Relaxed structures: ZnTe

The outermost plane of Te on both faces of a (110) film of ZnTe was replaced by O, S or Se. The film has 8 atoms in its cell. They relaxed, at the in-plane lattice that an earlier step gave it.

A (110) film of ZnTe, about 9 Å thick, relaxed in PBE (VASP):
8
Lattice="4.3699 0 0 0 6.1799 0 0 0 19.5548" pbc="T T F"
Te 0.728 2.426 6.285
Zn 2.913 3.646 7.059
Zn 0.728 1.024 8.534
Te 2.913 5.639 8.757
Te 0.728 2.549 10.798
Zn 2.913 4.114 11.02
Zn 0.728 0.556 12.496
Te 2.913 5.516 13.27

A (110) film of ZnTe, about 9 Å thick, with O for the outermost Te, relaxed in PBE (VASP):
8
Lattice="4.3699 0 0 0 6.1799 0 0 0 19.9815" pbc="T T F"
O 0.728 2.699 7.577
Zn 2.913 3.25 7.65
Zn 0.728 1.132 8.671
Te 2.913 5.653 8.788
Te 0.728 2.563 11.193
Zn 2.913 4.222 11.311
Zn 0.728 0.16 12.332
O 2.913 5.789 12.405

A (110) film of ZnTe, about 9 Å thick, with S for the outermost Te, relaxed in PBE (VASP):
8
Lattice="4.3699 0 0 0 6.1799 0 0 0 19.9815" pbc="T T F"
S 0.728 2.54 6.966
Zn 2.913 3.473 7.401
Zn 0.728 1.069 8.767
Te 2.913 5.654 8.89
Te 0.728 2.564 11.091
Zn 2.913 4.159 11.214
Zn 0.728 0.383 12.58
S 2.913 5.63 13.015

A (110) film of ZnTe, about 9 Å thick, with Se for the outermost Te, relaxed in PBE (VASP):
8
Lattice="4.3699 0 0 0 6.1799 0 0 0 19.9815" pbc="T T F"
Se 0.728 2.484 6.768
Zn 2.913 3.54 7.35
Zn 0.728 1.057 8.771
Te 2.913 5.654 8.921
Te 0.728 2.564 11.06
Zn 2.913 4.147 11.211
Zn 0.728 0.45 12.632
Se 2.913 5.574 13.213
